Monoclinic Ga2ScIn3N6 from first principles

This crystal was modelled from YSc2N3 (Immm; itself made from ScN by substitution) by replacing 75% of the Sc by In in an ordered pattern, then replacing Y by Ga.

r2SCAN: meta-GGA DFT (VASP), gave the structure
HSE06: hybrid DFT (VASP), at the r2SCAN geometry
PBEsol: plane-wave DFT (VASP), relaxed for itself

Computing times, on virtual CPUs of a shared Intel Xeon server
Method | k-points | One run
r2SCAN (VASP) | 5×5×5 | 4.7 min on 2 CPUs
PBEsol (VASP) | 5×5×5 | 4.4 min on 1 CPU
rSCAN (VASP) | 5×5×5 | 7.9 min on 1 CPU
HSE06 (VASP) | 3×3×3 | 5.6 min on 16 CPUs
One run is the wall time to compute the 12-atom cell from scratch, at fixed geometry with those k-points, plus any analysis of its bands, orbitals and charges, which differs between methods.

A machine-learned potential finds that this structure, once disturbed, distorts and gains at least 8 meV per atom.

Band gap (eV): r2SCAN gives 1.36, HSE06 gives 1.95, PBEsol gives 0.96
Formation energy (eV/atom): r2SCAN gives −0.347, PBEsol gives −0.277
Volume per atom (Å³): r2SCAN gives 11.46, PBEsol gives 11.37
Harmonic-mean electron mass (m_e): r2SCAN gives 0.153, PBEsol gives 0.139

In r2SCAN the gap is indirect; the valence edge is mainly N p; the conduction edge is mainly N s, Ga s and In s.

At 0 K, the machine-learned potential PET-MAD-S 1.6 finds it unstable, with imaginary vibration at the zone centre (down to 132i cm⁻¹).

data_Ga2ScIn3N6
_symmetry_space_group_name_H-M 'C2'
_symmetry_Int_Tables_number 5
_cell_length_a 5.538
_cell_length_b 9.554
_cell_length_c 5.54
_cell_angle_alpha 90
_cell_angle_beta 110.25
_cell_angle_gamma 90
loop_
_atom_site_label
_atom_site_fract_x
_atom_site_fract_y
_atom_site_fract_z
N1 0.2489 0.1538 0.7496
N2 0.2483 0.3464 0.2525
N3 0.247 0.4976 0.7468
In1 0 0.6664 0.5
In2 0 0.1644 0
In3 0 0.8343 0
Sc1 0 0.3387 0.5
Ga1 0 0.9998 0.5
Ga2 0 0.5008 0